Relaxed structures: SiS2

In SiS2, a fraction x of the S atoms was replaced by Se. Every composition used one cell of 12 atoms with 8 of these sites, and the atoms and the lattice relaxed.

SiS2 (P21/c), relaxed in r2SCAN+D4 (VASP):
{"group": "P2_1/c", "cell": {"a": 6.213, "b": 7.821, "c": 5.842, "beta": 103.87}, "sites": [["S", "4e", 0.2275, 0.606, 0.5118], ["S", "4e", 0.2511, 0.1421, 0.4892], ["Si", "4e", 0.1217, 0.1352, 0.1164]]}

SiS2 (P21/c), relaxed in SCAN+rVV10 (VASP):
{"group": "P2_1/c", "cell": {"a": 6.197, "b": 7.819, "c": 5.835, "beta": 103.53}, "sites": [["S", "4e", 0.2278, 0.6052, 0.5093], ["S", "4e", 0.2499, 0.1415, 0.4894], ["Si", "4e", 0.1221, 0.1351, 0.1169]]}

Si2SeS3 (P21), relaxed in rVV10 (our DFT code):
{"group": "P2_1", "cell": {"a": 6.076, "b": 7.83, "c": 6.345, "beta": 105.46}, "sites": [["S", "2a", 0.2464, 0.6082, 0.7767], ["S", "2a", 0.2528, 0.1376, 0.7416], ["S", "2a", 0.2685, 0.3878, 0.2238], ["Se", "2a", 0.254, 0.8707, 0.2722], ["Si", "2a", 0.137, 0.3642, 0.873], ["Si", "2a", 0.3789, 0.6316, 0.1275]]}

Si2SeS3 (P21), relaxed in r2SCAN+D3(BJ) (our DFT code):
{"group": "P2_1", "cell": {"a": 6.012, "b": 7.765, "c": 6.381, "beta": 105.48}, "sites": [["S", "2a", 0.245, 0.608, 0.7799], ["S", "2a", 0.2565, 0.1395, 0.7469], ["S", "2a", 0.2688, 0.3885, 0.2206], ["Se", "2a", 0.2498, 0.8679, 0.2663], ["Si", "2a", 0.1393, 0.3643, 0.8763], ["Si", "2a", 0.3759, 0.6318, 0.1243]]}

Si2SeS3 (P21), relaxed in r2SCAN+D4 (VASP):
{"group": "P2_1", "cell": {"a": 6.015, "b": 7.801, "c": 6.39, "beta": 105.25}, "sites": [["S", "2a", 0.2451, 0.6069, 0.7803], ["S", "2a", 0.2586, 0.1407, 0.7486], ["S", "2a", 0.2694, 0.3895, 0.2206], ["Se", "2a", 0.2475, 0.8669, 0.2645], ["Si", "2a", 0.1411, 0.3643, 0.8776], ["Si", "2a", 0.3748, 0.6318, 0.1233]]}

Si2SeS3 (P21), relaxed in SCAN+rVV10 (VASP):
{"group": "P2_1", "cell": {"a": 5.998, "b": 7.861, "c": 6.286, "beta": 103.88}, "sites": [["S", "2a", 0.2492, 0.6044, 0.7766], ["S", "2a", 0.2645, 0.141, 0.7503], ["S", "2a", 0.2656, 0.3918, 0.2243], ["Se", "2a", 0.2419, 0.8667, 0.2639], ["Si", "2a", 0.1444, 0.3641, 0.878], ["Si", "2a", 0.3711, 0.632, 0.1228]]}

Si2SeS3 (P21), relaxed in LDA (CP2K):
{"group": "P2_1", "cell": {"a": 5.923, "b": 7.574, "c": 6.252, "beta": 106.09}, "sites": [["S", "2a", 0.2429, 0.1325, 0.7397], ["S", "2a", 0.2448, 0.6115, 0.7763], ["S", "2a", 0.2685, 0.385, 0.2234], ["Se", "2a", 0.264, 0.8752, 0.2743], ["Si", "2a", 0.131, 0.3641, 0.8716], ["Si", "2a", 0.3841, 0.6317, 0.1281]]}

SiSeS (P21), relaxed in HSE06+D3 (VASP):
{"group": "P2_1", "cell": {"a": 6.029, "b": 8.068, "c": 6.546, "beta": 102.44}, "sites": [["S", "2a", 0.2265, 0.8499, 0.2431], ["S", "2a", 0.2459, 0.3998, 0.2048], ["Se", "2a", 0.2361, 0.6134, 0.761], ["Se", "2a", 0.2696, 0.1355, 0.7472], ["Si", "2a", 0.1322, 0.365, 0.8759], ["Si", "2a", 0.3509, 0.6364, 0.1133]]}

SiSeS (P21), relaxed in rVV10 (our DFT code):
{"group": "P2_1", "cell": {"a": 6.072, "b": 8.058, "c": 6.309, "beta": 102.26}, "sites": [["S", "2a", 0.2369, 0.8565, 0.2524], ["S", "2a", 0.2457, 0.3975, 0.2156], ["Se", "2a", 0.2386, 0.6161, 0.7471], ["Se", "2a", 0.2586, 0.1284, 0.7337], ["Si", "2a", 0.1251, 0.3653, 0.8687], ["Si", "2a", 0.3589, 0.6361, 0.1196]]}

SiSeS (P21), relaxed in r2SCAN+D3(BJ) (our DFT code):
{"group": "P2_1", "cell": {"a": 6.005, "b": 8.002, "c": 6.337, "beta": 102.33}, "sites": [["S", "2a", 0.2333, 0.8544, 0.2474], ["S", "2a", 0.2473, 0.3984, 0.2134], ["Se", "2a", 0.2371, 0.6143, 0.7521], ["Se", "2a", 0.2625, 0.1316, 0.7407], ["Si", "2a", 0.1281, 0.3653, 0.8728], ["Si", "2a", 0.3562, 0.636, 0.1165]]}

SiSeS (P21), relaxed in r2SCAN+D4 (VASP):
{"group": "P2_1", "cell": {"a": 6.011, "b": 8.013, "c": 6.372, "beta": 102.49}, "sites": [["S", "2a", 0.2331, 0.8536, 0.2468], ["S", "2a", 0.2474, 0.3986, 0.2118], ["Se", "2a", 0.2363, 0.6143, 0.7532], ["Se", "2a", 0.2627, 0.1321, 0.7417], ["Si", "2a", 0.128, 0.3654, 0.8731], ["Si", "2a", 0.3557, 0.636, 0.1161]]}

SiSeS (P21), relaxed in SCAN+rVV10 (VASP):
{"group": "P2_1", "cell": {"a": 5.996, "b": 8.077, "c": 6.299, "beta": 101.66}, "sites": [["S", "2a", 0.2295, 0.8523, 0.2473], ["S", "2a", 0.2478, 0.4003, 0.2154], ["Se", "2a", 0.2368, 0.6128, 0.7512], ["Se", "2a", 0.2648, 0.1329, 0.7426], ["Si", "2a", 0.13, 0.3655, 0.8748], ["Si", "2a", 0.3546, 0.6362, 0.1166]]}

SiSeS (P21), relaxed in LDA (CP2K):
{"group": "P2_1", "cell": {"a": 5.91, "b": 7.868, "c": 6.164, "beta": 102.31}, "sites": [["S", "2a", 0.2452, 0.8602, 0.2525], ["S", "2a", 0.2477, 0.3968, 0.219], ["Se", "2a", 0.2367, 0.6164, 0.7459], ["Se", "2a", 0.2504, 0.1254, 0.7348], ["Si", "2a", 0.1206, 0.3651, 0.8702], ["Si", "2a", 0.3635, 0.6362, 0.1198]]}

Si2Se3S (P21), relaxed in rVV10 (our DFT code):
{"group": "P2_1", "cell": {"a": 6.088, "b": 8.261, "c": 6.336, "beta": 102.0}, "sites": [["S", "2a", 0.2609, 0.142, 0.7503], ["Se", "2a", 0.2443, 0.8662, 0.2628], ["Se", "2a", 0.249, 0.6078, 0.7568], ["Se", "2a", 0.2646, 0.3885, 0.2453], ["Si", "2a", 0.1383, 0.3604, 0.8753], ["Si", "2a", 0.3783, 0.6351, 0.1268]]}

Si2Se3S (P21), relaxed in r2SCAN+D3(BJ) (our DFT code):
{"group": "P2_1", "cell": {"a": 6.016, "b": 8.207, "c": 6.357, "beta": 101.91}, "sites": [["S", "2a", 0.2657, 0.1445, 0.7559], ["Se", "2a", 0.2392, 0.8628, 0.2563], ["Se", "2a", 0.248, 0.6062, 0.761], ["Se", "2a", 0.2652, 0.3906, 0.2408], ["Si", "2a", 0.1417, 0.3608, 0.879], ["Si", "2a", 0.3742, 0.6352, 0.1227]]}

Si2Se3S (P21), relaxed in r2SCAN+D4 (VASP):
{"group": "P2_1", "cell": {"a": 6.019, "b": 8.24, "c": 6.378, "beta": 101.89}, "sites": [["S", "2a", 0.2664, 0.1454, 0.7576], ["Se", "2a", 0.2385, 0.862, 0.2546], ["Se", "2a", 0.2474, 0.6053, 0.7612], ["Se", "2a", 0.2664, 0.3914, 0.2404], ["Si", "2a", 0.1425, 0.3607, 0.8799], ["Si", "2a", 0.3739, 0.6352, 0.1216]]}

Si2Se3S (P21), relaxed in SCAN+rVV10 (VASP):
{"group": "P2_1", "cell": {"a": 6.011, "b": 8.254, "c": 6.338, "beta": 100.86}, "sites": [["S", "2a", 0.2714, 0.1455, 0.7568], ["Se", "2a", 0.2342, 0.8619, 0.2559], ["Se", "2a", 0.2509, 0.6055, 0.7606], ["Se", "2a", 0.2619, 0.3913, 0.2406], ["Si", "2a", 0.1448, 0.3606, 0.8788], ["Si", "2a", 0.371, 0.6352, 0.1222]]}

Si2Se3S (P21), relaxed in LDA (CP2K):
{"group": "P2_1", "cell": {"a": 5.919, "b": 8.102, "c": 6.162, "beta": 101.46}, "sites": [["S", "2a", 0.2548, 0.1391, 0.7521], ["Se", "2a", 0.2478, 0.6073, 0.7532], ["Se", "2a", 0.2502, 0.8687, 0.2606], ["Se", "2a", 0.2658, 0.3893, 0.2483], ["Si", "2a", 0.1349, 0.3603, 0.8765], ["Si", "2a", 0.3815, 0.6353, 0.1249]]}

SiSe2 (P21/c), relaxed in HSE06+D3 (VASP):
{"group": "P2_1/c", "cell": {"a": 6.671, "b": 8.284, "c": 6.184, "beta": 103.28}, "sites": [["Se", "4e", 0.2268, 0.6082, 0.5091], ["Se", "4e", 0.252, 0.1399, 0.488], ["Si", "4e", 0.1202, 0.1354, 0.1135]]}

SiSe2 (P21/c), relaxed in rVV10 (our DFT code):
{"group": "P2_1/c", "cell": {"a": 6.436, "b": 8.275, "c": 6.24, "beta": 103.1}, "sites": [["Se", "4e", 0.2398, 0.611, 0.508], ["Se", "4e", 0.2632, 0.132, 0.5003], ["Si", "4e", 0.1272, 0.1351, 0.1223]]}

SiSe2 (P21/c), relaxed in r2SCAN+D3(BJ) (our DFT code):
{"group": "P2_1/c", "cell": {"a": 6.474, "b": 8.209, "c": 6.164, "beta": 103.23}, "sites": [["Se", "4e", 0.235, 0.6097, 0.5096], ["Se", "4e", 0.2572, 0.1356, 0.4949], ["Si", "4e", 0.1234, 0.1351, 0.1184]]}

SiSe2 (P21/c), relaxed in r2SCAN+D4 (VASP):
{"group": "P2_1/c", "cell": {"a": 6.488, "b": 8.251, "c": 6.167, "beta": 102.99}, "sites": [["Se", "4e", 0.2347, 0.6088, 0.5098], ["Se", "4e", 0.2556, 0.1367, 0.4929], ["Si", "4e", 0.1223, 0.1352, 0.1169]]}

SiSe2 (P21/c), relaxed in SCAN+rVV10 (VASP):
{"group": "P2_1/c", "cell": {"a": 6.454, "b": 8.263, "c": 6.146, "beta": 103.08}, "sites": [["Se", "4e", 0.2366, 0.6081, 0.5126], ["Se", "4e", 0.2553, 0.1361, 0.4984], ["Si", "4e", 0.122, 0.1349, 0.121]]}

SiSe2 (P21/c), relaxed in LDA (CP2K):
{"group": "P2_1/c", "cell": {"a": 6.237, "b": 8.166, "c": 6.053, "beta": 102.1}, "sites": [["Se", "4e", 0.2442, 0.6092, 0.5089], ["Se", "4e", 0.2598, 0.1306, 0.5041], ["Si", "4e", 0.1249, 0.1351, 0.124]]}
